Relaxed structures: Ag3AsS4

In Ag3AsS4, one Ag atom in 12 (site 2 of 2) was replaced by V, Se or W. All runs used one cell of 32 atoms, in which the atoms and the lattice relaxed.

V substituting for Ag (site 2 of 2) in Ag3AsS4 (Pmn21), 1 in 12, relaxed in r2SCAN:
32
Lattice="-0.2647 7.0273 6.7328 -0.0836 -6.9429 6.6459 7.5843 -0.0563 6.4838" pbc="T T T"
S -0.019 -5.044 5.626
S 3.56 0.814 5.701
S 2.225 -2.394 6.039
Ag 0.089 -1.272 6.721
Ag 5.481 2.013 6.748
As 3.931 -1.122 6.785
Ag 1.771 2.215 6.892
Ag 2.123 -4.755 7.079
S 3.478 5.703 8.955
S 7.496 -0.807 9.1
S 5.763 -4.4 9.152
S 0.033 -1.556 9.33
S 5.462 2.061 9.279
S 1.429 2.394 9.365
S 1.614 -4.63 9.585
S 3.34 -1.528 9.791
Ag 3.95 -5.971 9.869
As 7.303 1.161 10.049
Ag 5.441 4.529 9.981
Ag 3.268 0.984 10.264
Ag 1.446 4.759 10.341
V 1.598 -2.479 10.372
Ag 5.791 -2.178 10.359
S 7.28 1.062 12.226
S 5.427 4.985 12.424
S 1.569 -2.16 12.647
S 5.32 -2.365 12.826
S 3.677 0.899 12.775
Ag 7.233 6.605 13.273
As 3.58 -1.172 13.424
Ag 5.739 2.709 13.388
As 7.152 1.29 16.672

V substituting for Ag (site 2 of 2) in Ag3AsS4 (Pmn21), 1 in 12, relaxed in PBEsol:
32
Lattice="-0.1635 6.948 6.6541 -0.0835 -6.8017 6.5014 7.5686 0.0301 6.4317" pbc="T T T"
S 0.024 -5.051 5.557
S 3.574 0.939 5.696
S 2.14 -2.279 5.883
Ag 0.057 -1.202 6.639
As 3.855 -1.058 6.716
Ag 5.539 2.017 6.699
Ag 1.731 2.381 6.689
Ag 2.142 -4.58 6.89
S 3.663 5.738 8.95
S 5.732 -4.241 9.031
S 7.503 -0.793 9.02
S 0.084 -1.429 9.165
S 5.466 2.1 9.171
S 1.536 2.392 9.179
S 1.689 -4.481 9.343
S 3.363 -1.401 9.651
Ag 3.906 -5.738 9.757
As 7.352 1.219 9.929
Ag 5.582 4.483 9.879
Ag 3.342 1.047 10.136
Ag 1.679 4.706 10.1
V 1.627 -2.389 10.226
Ag 5.737 -2.054 10.2
S 7.328 1.151 12.136
S 5.471 4.977 12.286
S 1.558 -2.006 12.459
S 5.414 -2.275 12.635
S 3.809 1.052 12.585
As 3.664 -1.042 13.24
Ag 5.762 2.735 13.227
Ag 7.275 6.492 13.184
As 7.244 1.362 16.445

Se substituting for Ag (site 2 of 2) in Ag3AsS4 (Pmn21), 1 in 12, spin-polarized, relaxed in r2SCAN:
32
Lattice="0.0475 6.9168 6.5802 0.0796 -6.9697 6.6364 8.011 -0.0442 6.6834" pbc="T T T"
S 0.055 -0.81 2.589
As 0.062 1.241 3.405
S 0.179 -5.474 5.612
S 2.288 -2.437 5.923
S 4.105 0.645 5.888
Ag 0.289 -1.054 6.64
S 2.449 4.282 6.551
As 4.031 -1.379 6.763
Ag 1.99 1.593 6.853
Ag 2.334 -4.811 7.009
S 3.757 -1.515 8.923
S 4.239 5.765 9.073
S 1.988 2.193 9.298
S 1.867 -4.525 9.44
S 6.227 2.213 9.379
S 6.33 -4.459 9.467
Ag 4.096 -5.647 9.859
Ag 4.163 0.791 9.9
As 0.101 1.273 9.988
Ag 2.094 4.676 9.962
Ag 5.897 -1.909 10.188
Ag 6.224 4.62 10.233
Se 1.506 -1.865 11.485
S 7.892 1.211 12.274
S 4.08 0.577 12.521
S 6.103 -2.39 12.713
S 5.9 4.476 12.731
Ag 7.684 6.198 13.33
Ag 6.033 -4.893 13.509
As 4.368 -1.346 13.538
Ag 5.756 2.058 13.649
S 8.042 -0.779 15.862

Se substituting for Ag (site 2 of 2) in Ag3AsS4 (Pmn21), 1 in 12, spin-polarized, relaxed in PBEsol:
32
Lattice="0.0187 6.8399 6.5415 0.0976 -6.8464 6.5488 7.8191 -0.0478 6.6147" pbc="T T T"
S 0.029 -0.884 2.596
As 0.081 1.207 3.37
S 0.118 -5.515 5.613
S 4.017 0.735 5.811
S 2.188 -2.349 5.853
S 2.223 4.292 6.478
Ag 0.281 -0.932 6.599
As 3.965 -1.301 6.703
Ag 2.164 -4.667 6.836
Ag 1.969 1.696 6.807
S 3.581 -1.483 8.889
S 4.081 5.69 9.047
S 2.008 2.171 9.243
S 1.926 -4.469 9.266
S 6.045 2.175 9.255
S 6.188 -4.354 9.365
Ag 4.066 -5.59 9.796
Ag 4.076 0.755 9.878
As 0.099 1.256 9.93
Ag 2.022 4.59 9.914
Ag 5.673 -1.859 10.103
Ag 5.983 4.494 10.15
Se 1.509 -1.858 11.065
S 7.704 1.263 12.19
S 3.959 0.701 12.417
S 5.965 -2.282 12.557
S 5.81 4.454 12.608
Ag 5.885 -4.666 13.342
Ag 7.838 5.878 13.255
As 4.196 -1.264 13.404
Ag 5.614 2.117 13.544
S 7.821 -0.819 15.691

Se substituting for Ag (site 2 of 2) in Ag3AsS4 (Pmn21), 1 in 12, spin-polarized, relaxed in HSE06:
32
Lattice="0.0419 6.9529 6.6218 0.0713 -7.0245 6.6978 8.0936 -0.0521 6.7263" pbc="T T T"
S 0.041 -0.817 2.615
As 0.057 1.228 3.415
S 0.124 -5.59 5.63
S 2.32 -2.4 5.976
S 4.151 0.673 6.032
S 2.473 4.428 6.592
Ag 0.244 -1.085 6.712
As 4.074 -1.376 6.813
Ag 2.019 1.65 6.935
Ag 2.216 -4.799 7.004
S 3.856 -1.509 8.962
S 4.294 5.735 9.091
S 1.914 2.223 9.383
S 1.871 -4.657 9.496
S 6.302 2.172 9.47
Ag 2.106 4.738 10.041
Ag 4.058 -5.856 10.13
Ag 4.118 0.785 10.05
Ag 6.014 -2.072 10.201
Ag 6.325 4.626 10.238
Se 1.587 -1.867 11.518
S 8.043 1.172 12.326
S 4.129 0.624 12.694
S 6.098 -2.383 12.783
S 5.915 4.532 12.761
Ag 7.739 6.172 13.439
Ag 6.133 -4.862 13.637
As 4.396 -1.319 13.625
Ag 5.999 2.107 13.646
S 8.159 -0.799 15.992
S 6.366 2.325 16.148
As 8.148 1.212 16.782

W substituting for Ag (site 2 of 2) in Ag3AsS4 (Pmn21), 1 in 12, relaxed in r2SCAN:
32
Lattice="0.0251 7.0764 6.6925 -0.1114 -7.0228 6.6418 7.9141 0.1099 6.6143" pbc="T T T"
S 0.084 -5.302 5.706
S 1.308 4.354 5.75
S 3.876 0.989 5.831
S 2.319 -2.233 5.894
Ag 0.143 -1.287 6.643
Ag 2.297 -4.589 6.832
As 4.008 -1.042 6.809
Ag 1.827 2.023 6.902
S 4.081 6.069 9.119
S 0.046 -1.578 9.222
S 7.826 -0.773 9.239
S 1.834 -4.698 9.419
S 6.182 -4.244 9.372
S 5.875 2.157 9.381
S 1.84 2.472 9.364
Ag 4.329 -5.754 10.029
S 3.521 -1.445 10.005
As 7.721 1.235 10.13
Ag 5.826 4.575 10.077
Ag 2.071 4.904 10.071
As -0.01 1.401 10.169
W 1.674 -2.577 10.267
Ag 3.653 1.168 10.477
Ag 6.097 -2.044 10.572
S 7.683 1.176 12.306
S 5.83 5.089 12.546
S 4.275 1.074 12.903
S 5.771 -2.207 13.021
Ag 5.715 -4.778 13.443
Ag 7.607 6.692 13.387
As 3.889 -1.055 13.51
Ag 6.095 2.814 13.556

W substituting for Ag (site 2 of 2) in Ag3AsS4 (Pmn21), 1 in 12, relaxed in PBEsol:
32
Lattice="0.0724 7.0193 6.5591 -0.2177 -7.0508 6.5986 7.6144 0.1569 6.4889" pbc="T T T"
S 1.393 4.314 5.637
S 2.078 -2.212 5.687
S 0.143 -5.507 5.795
S 3.67 1.008 5.802
Ag 2.392 -4.504 6.504
Ag -0.028 -1.239 6.466
As 3.751 -1.067 6.73
Ag 5.722 2.079 6.692
Ag 1.578 1.956 6.788
S 1.953 -4.4 9.049
S -0.009 -1.41 9.046
S 3.976 5.964 8.977
S 7.285 -0.858 9.079
S 5.663 2.212 9.212
S 1.76 2.447 9.223
S 5.748 -4.346 9.423
Ag 1.882 4.92 9.74
S 3.407 -1.222 9.916
Ag 5.863 4.591 9.854
Ag 3.799 -5.835 9.966
As 7.521 1.222 9.952
W 1.62 -2.464 10.088
As -0.002 1.293 10.096
Ag 3.62 1.324 10.336
Ag 5.75 -2.109 10.499
S 7.151 1.212 12.195
S 5.615 4.979 12.308
S 4.283 0.93 12.676
S 5.478 -2.41 12.898
Ag 7.401 6.507 13.116
As 3.644 -1.167 13.324
Ag 5.695 2.871 13.543

W substituting for Ag (site 2 of 2) in Ag3AsS4 (Pmn21), 1 in 12, relaxed in HSE06:
32
Lattice="-0.0178 7.0479 6.6427 -0.1214 -7.0892 6.6932 8.1088 0.0424 6.5844" pbc="T T T"
S 0.102 -5.377 5.71
S 4.011 0.948 5.815
S 1.212 4.372 5.777
S 2.348 -2.193 5.937
Ag 0.136 -1.312 6.708
As 4.083 -1.052 6.84
Ag 1.94 2.002 6.852
S 4.106 5.989 8.985
S 8.04 -0.78 9.239
S -0.061 -1.639 9.321
S 6.044 2.084 9.361
S 1.867 2.42 9.358
S 1.528 -4.878 9.523
S 3.416 -1.753 10.028
Ag 5.841 4.536 10.05
Ag 2.099 4.904 10.048
Ag 4.716 -6.032 10.131
As 0.024 1.347 10.123
As 7.863 1.192 10.155
W 1.511 -2.708 10.352
Ag 3.719 1.053 10.409
Ag 6.408 -2.142 10.595
S 7.882 1.134 12.312
S 5.84 5.017 12.538
S 4.388 0.924 12.847
S 5.93 -2.288 13.012
Ag 2.438 2.399 13.024
Ag 7.667 6.618 13.299
Ag 5.886 -4.848 13.423
As 4.01 -1.2 13.43
Ag 6.165 2.737 13.538
S 6.395 2.66 16.047
